Crystal record: Ag3BiS2Te2 (C2)

Ag3BiS2Te2 was built from Ag3SbS2Se2 (C2) by replacing Se by Te, then replacing Sb by Bi.

How was it computed?
r2SCAN: meta-GGA DFT (our DFT code), gave the structure
PBEsol: plane-wave DFT (our DFT code), relaxed for itself
r2SCAN+SOC: meta-GGA DFT (our DFT code), at the r2SCAN geometry
rMGGAC: meta-GGA DFT (VASP), at the r2SCAN geometry

Computing times, on virtual CPUs of a shared AMD EPYC server
Method | k-points | One run
r2SCAN (our DFT code) | 7×7×7 | 3.7 min on 1 CPU
PBEsol (our DFT code) | 7×7×7 | 2.3 min on 1 CPU
rMGGAC (VASP) | 7×7×7 | not given
r2SCAN+SOC (our DFT code) | 7×7×7 | 4.6 min on 4 CPUs
HSE06 (VASP) | 4×4×4 | not given
HISS (our DFT code) | 7×7×7 | 1.8 min on 12 CPUs
One run is the wall time to compute the 8-atom cell from scratch, at fixed geometry with those k-points, plus any analysis of its bands, orbitals and charges, which differs between methods.

The formation energy's elemental references include the S8 molecule. rMGGAC is the meta-GGA MGGAC with a revised correlation, which also depends on the kinetic energy density. The density of states is a broadened average over interpolated bands, and can be 20% or more from the value at the Fermi level itself.

Where are the atoms?
Monoclinic, C2 (No. 5), with a = 13.585 Å, b = 6.106 Å, c = 6.250 Å, β = 116.1°
S 4c (0.1249, 0.777, 0.367)
Te 4c (0.3633, 0.758, 0.110)
Ag 2a (0, 0.988, 0), 4c (0.2520, 0.011, 0.705)
Bi 2b (0, 0.549, 1/2)

What is known of its stability?
At 0 K, r2SCAN finds no imaginary vibration at the zone centre.

What does the calculation predict?
Method | Formation energy (eV/atom) | Volume per atom (Å³) | Density of states at E_F (states/eV per atom) | Highest phonon at Γ (cm⁻¹)
r2SCAN | −0.068 | 29.11 | 0.53 | 240
PBEsol | −0.006 | 28.00 | 0.62 | 263
r2SCAN+SOC | n/a | n/a | 0.47 | n/a
rMGGAC | n/a | n/a | 0.41 | n/a

It has no band gap in r2SCAN, and the states at the Fermi level are mainly Te p and S p. The machine-learned potential MACE-MPA-0 has no result, as it relaxes the crystal to another structure.